Orthorhombic Ca3Nb3Ir6AlZn2 from first principles

Ca3Nb3Ir6AlZn2 was modelled from CaNbIr2Al (I-4m2) by replacing 66.7% of the Al by Zn in an ordered pattern.

We optimised the atoms and lattice with plane-wave r2SCAN in our DFT code, keeping the symmetry. We then ran the hybrid HSE06 (our DFT code) on the result. For comparison we relaxed it with PBEsol (VASP) and PBEsol+SOC (our DFT code).

Computing times, on virtual CPUs of a shared AMD EPYC server
Method | k-points | One run
r2SCAN (our DFT code) | 6×6×6 | 2.7 min on 2 CPUs
r2SCAN (VASP) | 6×6×6 | not given
PBEsol (VASP) | 6×6×6 | not given
PBEsol+SOC (our DFT code) | 6×6×6 | 2.6 min on 4 CPUs
r2SCAN-L (VASP) | 6×6×6 | not given
r2SCAN+SOC (our DFT code) | 6×6×6 | 3.6 min on 4 CPUs
HSE06 (our DFT code) | 6×6×6 | 1.9 min on 16 CPUs
One run is the wall time to compute the 15-atom cell from scratch, at fixed geometry with those k-points, plus any analysis of its bands, orbitals and charges, which differs between methods.

HSE06 tends to make a metal's bands too wide and its moments too large, so a GGA is often nearer to measurement. The density of states is a broadened average over interpolated bands, and can be 20% or more from the value at the Fermi level itself.

data_Ca3Nb3Ir6AlZn2
_symmetry_space_group_name_H-M 'F222'
_symmetry_Int_Tables_number 22
_cell_length_a 5.858
_cell_length_b 11.152
_cell_length_c 17.579
_cell_angle_alpha 90
_cell_angle_beta 90
_cell_angle_gamma 90
loop_
_atom_site_label
_atom_site_fract_x
_atom_site_fract_y
_atom_site_fract_z
Zn1 0.25 0.25 0.5841
Al1 0.25 0.25 0.25
Ca1 0 0 0
Ca2 0 0 0.3343
Nb1 0.25 0.25 0.0826
Nb2 0.25 0.25 0.75
Ir1 0.0057 0.1143 0.1687
Ir2 0 0.3875 0

Method | Formation energy (eV/atom) | Volume per atom (Å³) | Density of states within 0.4 eV of E_F (states/eV per atom)
r2SCAN | −0.563 | 19.14 | 0.56
HSE06 | n/a | n/a | 0.45
PBEsol | −0.435 | 18.80 | 0.60
PBEsol+SOC | −0.415 | 18.78 | 0.59

It has no band gap in r2SCAN, and the states at the Fermi level are mainly Nb d and Ir d. It has none in HSE06 either.

At 0 K, the machine-learned potential MACE-MPA-0 finds no imaginary vibration in a supercell of 60 atoms. Its r2SCAN energy of mixing from CaNbIr2Al and CaNbIr2Zn in the I-4m2 structure is −6 meV/atom.